Relaxed structures: In3GaP3Sb

In In3GaP3Sb, every P atom was replaced by N or As. Each began in the structure of In3GaP3Sb, and the atoms and the lattice relaxed within its symmetry.

In3GaP3Sb (Amm2), relaxed in r2SCAN (our DFT code):
{"group": "Amm2", "cell": {"a": 4.219, "b": 8.4, "c": 11.946}, "sites": [["Ga", "2b", 0.5, 0, 0.013], ["In", "2b", 0.5, 0, 0.4992], ["In", "4d", 0, 0.2372, 0.2435], ["P", "2a", 0, 0, 0.3761], ["P", "4e", 0.5, 0.2396, 0.1203], ["Sb", "2a", 0, 0, 0.8842]]}

In3GaP3Sb (Amm2), relaxed in LDA (VASP):
{"group": "Amm2", "cell": {"a": 4.167, "b": 8.294, "c": 11.794}, "sites": [["Ga", "2b", 0.5, 0, 0.013], ["In", "2b", 0.5, 0, 0.4993], ["In", "4d", 0, 0.2374, 0.2434], ["P", "2a", 0, 0, 0.3761], ["P", "4e", 0.5, 0.24, 0.1203], ["Sb", "2a", 0, 0, 0.8841]]}

In3GaP3Sb (Amm2), relaxed in SOGGA11 (VASP):
{"group": "Amm2", "cell": {"a": 4.25, "b": 8.44, "c": 12.002}, "sites": [["Ga", "2b", 0.5, 0, 0.0141], ["In", "2b", 0.5, 0, 0.4991], ["In", "4d", 0, 0.2363, 0.2427], ["P", "2a", 0, 0, 0.3768], ["P", "4e", 0.5, 0.2396, 0.1196], ["Sb", "2a", 0, 0, 0.8853]]}

In3GaP3Sb (Amm2), relaxed in r2SCAN+SOC (our DFT code):
{"group": "Amm2", "cell": {"a": 4.218, "b": 8.397, "c": 11.943}, "sites": [["Ga", "2b", 0.5, 0, 0.013], ["In", "2b", 0.5, 0, 0.4992], ["In", "4d", 0, 0.2373, 0.2435], ["P", "2a", 0, 0, 0.3761], ["P", "4e", 0.5, 0.2396, 0.1203], ["Sb", "2a", 0, 0, 0.8841]]}

In3GaN3Sb (Amm2), relaxed in PBEsol (our DFT code):
{"group": "Amm2", "cell": {"a": 3.649, "b": 7.494, "c": 10.776}, "sites": [["Ga", "2b", 0.5, 0, 0.0392], ["In", "2b", 0.5, 0, 0.4962], ["In", "4d", 0, 0.2134, 0.2341], ["N", "2a", 0, 0, 0.3773], ["N", "4e", 0.5, 0.2315, 0.1208], ["Sb", "2a", 0, 0, 0.8776]]}

In3GaN3Sb (Amm2), relaxed in r2SCAN+SOC (our DFT code):
{"group": "Amm2", "cell": {"a": 3.675, "b": 7.51, "c": 10.777}, "sites": [["Ga", "2b", 0.5, 0, 0.0382], ["In", "2b", 0.5, 0, 0.4959], ["In", "4d", 0, 0.2139, 0.234], ["N", "2a", 0, 0, 0.3774], ["N", "4e", 0.5, 0.2302, 0.1212], ["Sb", "2a", 0, 0, 0.8783]]}

In3GaN3Sb (Amm2), relaxed in HSE06 (our DFT code):
{"group": "Amm2", "cell": {"a": 3.66, "b": 7.498, "c": 10.778}, "sites": [["Ga", "2b", 0.5, 0, 0.0393], ["In", "2b", 0.5, 0, 0.4951], ["In", "4d", 0, 0.2144, 0.2339], ["N", "2a", 0, 0, 0.3767], ["N", "4e", 0.5, 0.2312, 0.1214], ["Sb", "2a", 0, 0, 0.8783]]}

In3GaAs3Sb (Amm2), relaxed in r2SCAN (our DFT code):
{"group": "Amm2", "cell": {"a": 4.329, "b": 8.633, "c": 12.239}, "sites": [["As", "2a", 0, 0, 0.3759], ["As", "4e", 0.5, 0.24, 0.1203], ["Ga", "2b", 0.5, 0, 0.0085], ["In", "2b", 0.5, 0, 0.4998], ["In", "4d", 0, 0.2413, 0.2456], ["Sb", "2a", 0, 0, 0.884]]}

In3GaAs3Sb (Amm2), relaxed in PBEsol (our DFT code):
{"group": "Amm2", "cell": {"a": 4.316, "b": 8.601, "c": 12.191}, "sites": [["As", "2a", 0, 0, 0.3759], ["As", "4e", 0.5, 0.2404, 0.1204], ["Ga", "2b", 0.5, 0, 0.0084], ["In", "2b", 0.5, 0, 0.4998], ["In", "4d", 0, 0.2415, 0.2455], ["Sb", "2a", 0, 0, 0.884]]}

In3GaAs3Sb (Amm2), relaxed in LDA (VASP):
{"group": "Amm2", "cell": {"a": 4.279, "b": 8.528, "c": 12.088}, "sites": [["As", "2a", 0, 0, 0.3759], ["As", "4e", 0.5, 0.2403, 0.1203], ["Ga", "2b", 0.5, 0, 0.0085], ["In", "2b", 0.5, 0, 0.4999], ["In", "4d", 0, 0.2416, 0.2455], ["Sb", "2a", 0, 0, 0.884]]}

In3GaAs3Sb (Amm2), relaxed in SOGGA11 (VASP):
{"group": "Amm2", "cell": {"a": 4.356, "b": 8.678, "c": 12.254}, "sites": [["As", "2a", 0, 0, 0.38], ["As", "4e", 0.5, 0.2364, 0.1195], ["Ga", "2b", 0.5, 0, 0.0057], ["In", "2b", 0.5, 0, 0.5037], ["In", "4d", 0, 0.2369, 0.2449], ["Sb", "2a", 0, 0, 0.8817]]}

In3GaAs3Sb (Amm2), relaxed in r2SCAN+SOC (our DFT code):
{"group": "Amm2", "cell": {"a": 4.329, "b": 8.633, "c": 12.235}, "sites": [["As", "2a", 0, 0, 0.3759], ["As", "4e", 0.5, 0.2401, 0.1203], ["Ga", "2b", 0.5, 0, 0.0085], ["In", "2b", 0.5, 0, 0.4998], ["In", "4d", 0, 0.2413, 0.2456], ["Sb", "2a", 0, 0, 0.8839]]}

In3GaAs3Sb (Amm2), relaxed in HSE06 (our DFT code):
{"group": "Amm2", "cell": {"a": 4.33, "b": 8.633, "c": 12.237}, "sites": [["As", "2a", 0, 0, 0.3757], ["As", "4e", 0.5, 0.2407, 0.1205], ["Ga", "2b", 0.5, 0, 0.0084], ["In", "2b", 0.5, 0, 0.4996], ["In", "4d", 0, 0.2416, 0.2457], ["Sb", "2a", 0, 0, 0.8838]]}

In3GaAs3Sb (Amm2), held on the lattice of In3GaP3Sb, relaxed in r2SCAN (our DFT code):
{"group": "Amm2", "cell": {"a": 4.222, "b": 8.401, "c": 11.937}, "sites": [["As", "2a", 0, 0, 0.3765], ["As", "4e", 0.5, 0.2401, 0.1202], ["Ga", "2b", 0.5, 0, 0.0081], ["In", "2b", 0.5, 0, 0.5004], ["In", "4d", 0, 0.2415, 0.2453], ["Sb", "2a", 0, 0, 0.8841]]}

In3GaAs3Sb (Amm2), held on the lattice of In3GaP3Sb, relaxed in PBEsol (our DFT code):
{"group": "Amm2", "cell": {"a": 4.203, "b": 8.363, "c": 11.879}, "sites": [["As", "2a", 0, 0, 0.3765], ["As", "4e", 0.5, 0.2404, 0.1202], ["Ga", "2b", 0.5, 0, 0.0081], ["In", "2b", 0.5, 0, 0.5005], ["In", "4d", 0, 0.2417, 0.2453], ["Sb", "2a", 0, 0, 0.884]]}

In3GaAs3Sb (Amm2), held on the lattice of In3GaP3Sb, relaxed in HSE06 (our DFT code):
{"group": "Amm2", "cell": {"a": 4.219, "b": 8.397, "c": 11.932}, "sites": [["As", "2a", 0, 0, 0.3763], ["As", "4e", 0.5, 0.2407, 0.1204], ["Ga", "2b", 0.5, 0, 0.0082], ["In", "2b", 0.5, 0, 0.5002], ["In", "4d", 0, 0.2418, 0.2454], ["Sb", "2a", 0, 0, 0.8839]]}
